Relaxed structures: Se

The amount of Cl in Se was varied, by putting it in place of one Se atom in cells of 27, 18 and 9 atoms. In each cell the atoms and the lattice relaxed.

Cl substituting for Se in Se (P3121), 3.7% Cl, spin-polarized, relaxed in PBE+D3(BJ) (GPAW):
27
Lattice="-6.2007 -3.5798 5.1482 0 6.9331 4.9735 -6.2007 3.5798 -5.1482" pbc="T T T"
Cl -5.525 3.555 -3.452
Se -7.065 4.618 -1.426
Se -10.812 2.489 -0.052
Se -4.598 6.183 -0.091
Se -6.74 2.635 0.022
Se -2.498 2.682 -0.015
Se -8.635 5.868 0
Se -3.074 7.154 1.549
Se -0.913 3.496 1.646
Se -7.114 6.967 1.572
Se -7.182 -0.025 1.697
Se -3.061 -0.025 1.697
Se -9.275 3.308 1.669
Se -5.211 3.479 1.691
Se -2.434 4.594 3.218
Se -8.699 7.781 3.233
Se -10.799 4.279 3.309
Se -4.611 7.974 3.271
Se -4.589 0.715 3.448
Se -8.739 0.808 3.381
Se -6.752 4.337 3.36
Se -0.864 5.844 4.645
Se -4.589 6.168 4.919
Se -6.752 2.545 5.007
Se -8.739 6.074 4.985
Se -5.211 3.404 6.676
Se -6.74 4.248 8.345

Cl substituting for Se in Se (P3121), 5.56% Cl, relaxed in PBE+D3(BJ) (GPAW):
18
Lattice="5.9935 3.4624 0.0148 0 -6.9248 -0.0295 0 -0.0674 -10.4359" pbc="T T T"
Se 1.524 -4.408 -10.449
Se 3.536 -0.993 -10.399
Se 3.019 -3.519 -8.711
Cl 0.693 -0.056 -8.697
Se 5.016 -0.056 -8.697
Se 1.524 -2.629 -6.973
Se 3.536 0.881 -6.994
Se 5.312 -2.448 -6.734
Se 1.533 -4.334 -5.245
Se 3.586 -0.863 -5.237
Se 5.476 2.651 -5.199
Se 3.079 -3.485 -3.493
Se 1.064 -0.022 -3.479
Se 5.128 -0.022 -3.479
Se 5.476 -2.696 -1.759
Se 1.533 -2.636 -1.742
Se 3.586 0.818 -1.72
Se 5.312 2.403 -0.224

Cl substituting for Se in Se (P3121), 11.1% Cl, relaxed in PBE+D3(BJ) (GPAW):
9
Lattice="-2.3044 -3.5031 5.1702 4.107 0.1948 5.0858 -1.9957 3.3437 5.1789" pbc="T T T"
Cl 1.022 0.159 1.981
Se -0.77 1.004 3.616
Se -0.634 -0.859 5.169
Se 0.944 0.042 6.848
Se 1.512 -2.448 8.506
Se -0.628 0.801 8.567
Se 1.547 2.467 9.922
Se -0.641 -0.877 10.261
Se 0.982 0.047 11.957
